Crystal record: LaInSiSn (Pmmm)

This crystal was modelled from LaInGaSn (Pmmm) by replacing Ga by Si.

Method
Our DFT code relaxed the cell in r2SCAN, with our DFT code's soft PAW datasets, plane waves to 500 eV, Gaussian smearing of 0.1 eV. A copy was also relaxed with PBEsol (our DFT code).

Computing times, on virtual CPUs of a shared AMD EPYC server
Method | k-points | One run
r2SCAN (our DFT code) | 9×8×8 | 47 s on 1 CPU
PBEsol (our DFT code) | 9×8×8 | 38 s on 1 CPU
SCAN+rVV10 (VASP) | 9×8×8 | not given
r2SCAN+SOC (our DFT code) | 9×8×8 | 62 s on 2 CPUs
HSE06 (our DFT code) | 7×7×7 | 60 s on 2 CPUs
HISS+SOC (our DFT code) | 7×7×7 | 3.3 min on 8 CPUs
One run is the wall time to compute the 4-atom cell from scratch, at fixed geometry with those k-points, plus any analysis of its bands, orbitals and charges, which differs between methods.

A machine-learned potential finds that this structure, once disturbed, distorts and gains at least 39 meV per atom. The plasma energy is the unscreened one, from the bands' slopes on the Fermi surface, which was sampled on a fine grid of its own, and not on the k-mesh. It is not the plasmon's energy, which is shifted by transitions between bands. Among metals that have been measured, Drude fits to optical data mostly come within 10% of such values for simple and noble metals. They are up to about 40% lower for transition metals and their compounds, and lower still for strongly correlated ones. The mean over directions is a root mean square. The product ρλ of resistivity and mean free path follows from the Fermi surface alone, which was sampled on a fine grid of its own, and not on the k-mesh. It assumes one mean free path λ for all electrons, and gives neither ρ nor λ by itself. The smaller it is, the less resistivity a thin film's or wire's surfaces add. As a guide to real films it is rough: among metals that have been measured, fits to resistivity against thickness match it for some, and are larger for most, at times tenfold. The mean over directions is a harmonic one.

Properties
Method | Formation energy (eV/atom) | Volume per atom (Å³) | Drude plasma energy (mean over directions), in eV | Resistivity times mean free path, ρλ (mean over directions), in 10⁻¹⁶ Ω m²
r2SCAN | −0.395 | 24.96 | 6.87 | 10.6
PBEsol | −0.451 | 23.91 | 6.65 | 10.7

It has no band gap in r2SCAN. It has none in HSE06 or HISS+SOC either.

Stability
At 0 K, PBEsol finds it unstable, with imaginary vibration at the zone centre (down to 45i cm⁻¹).

Structure
The crystal is orthorhombic (Pmmm). Its primitive cell in POSCAR format:
LaInSiSn
1.0
4.504 0 0
0 4.5736 0
0 0 4.8472
Si In Sn La
1 1 1 1
Direct
0.5 0.5 0
0 0.5 0.5
0.5 0 0.5
0 0 0